Relaxed structures: HfRhPdSn

Films of HfRhPdSn with (110) faces were cut to different thicknesses. Each has the bulk's composition, and bare surfaces. The in-plane lattice was held at the bulk's, and all atoms relaxed.

The (110) surface of HfRhPdSn (F-43m), 4.6 Å film, relaxed in r2SCAN:
8
Lattice="6.5084 0 0 0 4.6021 0 0 0 15.2888" pbc="T T F"
Sn 6.454 2.301 6.354
Pd 1.668 0 6.519
Rh 4.876 0 6.738
Hf 3.273 2.301 6.658
Hf 0.019 0 8.63
Rh 1.621 2.301 8.551
Pd 4.923 2.301 8.77
Sn 3.2 0 8.935

The (110) surface of HfRhPdSn (F-43m), 4.6 Å film, relaxed in PBEsol:
8
Lattice="6.4737 0 0 0 4.5776 0 0 0 15.2888" pbc="T T F"
Sn 6.424 2.289 6.355
Pd 1.652 0 6.54
Hf 3.256 2.289 6.642
Rh 4.853 0 6.742
Rh 1.616 2.289 8.547
Hf 0.019 0 8.647
Pd 4.888 2.289 8.749
Sn 3.187 0 8.934

The (110) surface of HfRhPdSn (F-43m), 6.9 Å film, relaxed in r2SCAN:
12
Lattice="6.5084 0 0 0 4.6021 0 0 0 17.5776" pbc="T T F"
Sn 6.464 2.301 6.354
Pd 1.618 0 6.539
Hf 3.243 2.301 6.56
Rh 4.876 0 6.699
Hf 0.012 0 8.789
Sn 3.235 0 8.789
Rh 1.739 2.301 8.789
Pd 4.916 2.301 8.789
Rh 4.876 0 10.879
Pd 1.618 0 11.038
Hf 3.243 2.301 11.017
Sn 6.464 2.301 11.223

The (110) surface of HfRhPdSn (F-43m), 6.9 Å film, relaxed in PBEsol:
12
Lattice="6.4737 0 0 0 4.5776 0 0 0 17.5776" pbc="T T F"
Sn 6.436 2.289 6.377
Pd 1.611 0 6.555
Hf 3.229 2.289 6.56
Rh 4.852 0 6.703
Hf 0.01 0 8.789
Sn 3.217 0 8.789
Rh 1.723 2.289 8.789
Pd 4.873 2.289 8.789
Rh 4.852 0 10.875
Pd 1.611 0 11.023
Hf 3.229 2.289 11.017
Sn 6.436 2.289 11.2

The (110) surface of HfRhPdSn (F-43m), 9.2 Å film, relaxed in r2SCAN:
16
Lattice="6.5084 0 0 0 4.6021 0 0 0 19.8664" pbc="T T F"
Sn 6.461 2.301 6.376
Hf 3.254 2.301 6.523
Pd 1.644 0 6.568
Rh 4.871 0 6.691
Hf 0.002 0 8.748
Rh 1.712 2.301 8.723
Pd 4.84 2.301 8.742
Sn 3.249 0 8.838
Sn 6.503 2.301 11.029
Pd 1.586 0 11.124
Rh 4.966 0 11.144
Hf 3.256 2.301 11.118
Rh 1.617 2.301 13.175
Hf 0 0 13.343
Pd 4.899 2.301 13.298
Sn 3.207 0 13.491

The (110) surface of HfRhPdSn (F-43m), 9.2 Å film, relaxed in PBEsol:
16
Lattice="6.4737 0 0 0 4.5776 0 0 0 19.8664" pbc="T T F"
Sn 6.431 2.289 6.391
Hf 3.24 2.289 6.526
Pd 1.633 0 6.593
Rh 4.845 0 6.706
Rh 1.7 2.289 8.719
Pd 4.811 2.289 8.738
Hf 0.002 0 8.759
Sn 3.233 0 8.855
Sn 6.469 2.289 11.011
Pd 1.575 0 11.128
Rh 4.937 0 11.147
Hf 3.239 2.289 11.108
Rh 1.609 2.289 13.161
Hf 0.003 0 13.34
Pd 4.87 2.289 13.273
Sn 3.194 0 13.475
